Computed properties of PbGe3S4 (Pm)

This crystal was built from GeSe (Pnma) by replacing 25% of the Ge by Pb in an ordered pattern, then replacing Se by S.

How was it computed?
VASP relaxed the cell in r2SCAN+rVV10, with PBE PAW potentials (S, Ge_d, Pb_d), a 500 eV cutoff, Gaussian smearing of 0.02 eV. That geometry also served for the hybrid HSE06@PBE (GPAW) and PBEsol (GPAW). A copy was also relaxed with rev-vdW-DF2 (VASP).

Computing times, on virtual CPUs of a shared AMD EPYC server
Method | k-points | One run
r2SCAN+rVV10 (VASP) | 2×7×6 | not given
rev-vdW-DF2 (VASP) | 2×7×6 | not given
PBEsol (GPAW) | 2×7×6 | 1.8 min on 2 CPUs
r2SCAN (VASP) | 2×7×6 | not given
HSE06@PBE (GPAW) | 1×4×3 | 46 s on 2 CPUs
G0W0@PBEsol (VASP) | 1×3×3 | not given
One run is the wall time to compute the 8-atom cell from scratch, at fixed geometry with those k-points, plus any analysis of its bands, orbitals and charges, which differs between methods.

Spin-orbit coupling is left out of the properties listed below, though the crystal holds Pb. The formation energy's elemental references include the S8 molecule.

Where are the atoms?
Monoclinic, Pm (No. 6), with a = 4.396 Å, b = 3.731 Å, c = 10.778 Å, β = 90.2°
Pb 1a (0.894, 0, 0.1139)
Ge 1b (0.141, 1/2, 0.8633), 1b (0.364, 1/2, 0.3836), 1a (0.649, 0, 0.6136)
S 1a (0.493, 0, 0.8406), 1b (0.451, 1/2, 0.1645), 1b (0.002, 1/2, 0.6510), 1a (0.005, 0, 0.3695)

Ge has 3 S at 2.37 to 2.54 Å; Pb has 3 S at 2.75 to 2.80 Å.

What does the calculation predict?
Method | Band gap (eV) | Formation energy (eV/atom) | Volume per atom (Å³) | Harmonic-mean hole mass (m_e)
r2SCAN+rVV10 | 1.07 | −0.406 | 22.10 | 1.21
rev-vdW-DF2 | 0.93 | −0.441 | 22.18 | n/a
HSE06@PBE | 1.29 | n/a | n/a | n/a
PBEsol | 0.78 | n/a | n/a | 1.74

In r2SCAN+rVV10 the gap is indirect; the valence edge is mainly S p and Ge s. Local-orbital optB88-vdW in the program CP2K disagrees on the volume per atom, giving 23.87 Å³.